Relaxed structures: Ga2SeS

One point defect at a time was put into Ga2SeS: S vacancy; S interstitial. The perfect cell has 52 atoms. Its lattice was held, and the atoms relaxed.

A neutral S vacancy in Ga2SeS (R3m), 52-atom cell, relaxed in PBE+D3(BJ) (GPAW):
{"group": "R3", "cell": {"a": 13.319, "c": 23.403}, "sites": [["Ga", "3a", 0, 0, 0.0557], ["Ga", "3a", 0, 0, 0.9508], ["Ga", "9b", 0.0256, 0.4326, 0.7213], ["Ga", "9b", 0.0262, 0.4353, 0.6165], ["Ga", "9b", 0.052, 0.8719, 0.2834], ["Ga", "9b", 0.0544, 0.8717, 0.3881], ["Ga", "9b", 0.1017, 0.7426, 0.7217], ["Ga", "9b", 0.103, 0.742, 0.6169], ["Ga", "9b", 0.1547, 0.0439, 0.7206], ["Ga", "9b", 0.1727, 0.0495, 0.6145], ["S", "9b", 0.034, 0.442, 0.4314], ["S", "9b", 0.0533, 0.8728, 0.1004], ["S", "9b", 0.1098, 0.7431, 0.4315], ["S", "9b", 0.1806, 0.0528, 0.4328], ["Se", "3a", 0, 0, 0.5568], ["Se", "9b", 0.0266, 0.4373, 0.2315], ["Se", "9b", 0.052, 0.8735, 0.8973], ["Se", "9b", 0.1027, 0.743, 0.2316], ["Se", "9b", 0.1799, 0.0519, 0.2313]]}

A neutral S interstitial in Ga2SeS (R3m), 52-atom cell, relaxed in PBE+D3(BJ) (GPAW):
53
Lattice="-1.847 7.4644 7.8012 -5.5409 -5.3317 7.8012 7.3878 -2.1327 7.8012" pbc="T T T"
Ga 0.01 0.006 1.309
Se 1.839 -1.052 5.402
Se -1.91 -1.055 5.497
Se 0 2.108 5.492
Ga -3.838 -2.077 6.652
Ga -0.004 -2.082 6.658
Ga 3.671 -2.107 6.654
Ga -1.938 1.103 6.657
Ga 1.874 1.058 6.659
Ga 0.008 4.266 6.662
Ga -3.815 -2.113 9.13
Ga -0.019 -2.103 9.091
Ga 3.7 -2.112 9.092
Ga -1.922 1.103 9.114
Ga 1.862 1.086 9.092
Ga 0.012 4.282 9.099
S -0.012 -4.251 10.105
S -1.902 -1.057 10.103
S 5.544 -1.072 10.15
S -0.002 2.141 10.122
S 3.728 2.172 10.099
S -3.699 -4.269 10.189
S 1.844 -1.048 10.164
S -1.85 5.33 10.15
S -3.589 2.23 10.405
S -5.548 -1.197 10.522
Se 1.842 -3.438 12.806
Se -0.176 0.139 12.943
Se 3.881 0.134 12.931
Se -5.545 3.205 13.245
Se -0.018 -6.386 13.27
Se -1.8 -3.18 13.291
Se -3.678 -0.001 13.264
Se -1.841 3.23 13.291
Se 1.852 3.208 13.255
Se 5.538 3.211 13.271
Ga 1.852 -1.061 13.427
Ga -1.759 -1.021 14.447
Ga 0.017 2.098 14.444
Ga 3.685 2.082 14.436
Ga 0.127 -4.199 14.453
Ga -3.713 2.142 14.463
S 1.89 -1.786 15.552
Ga 0.103 -4.22 16.929
Ga -1.782 -1.009 16.905
Ga -3.726 2.137 16.9
Ga 0.012 2.112 16.908
Ga 3.708 2.096 16.901
Ga 1.851 -1.042 17.637
S 1.87 3.201 17.913
S -3.676 0.003 17.955
S -0.097 0.102 18.191
Ga -0.003 0.02 22.27
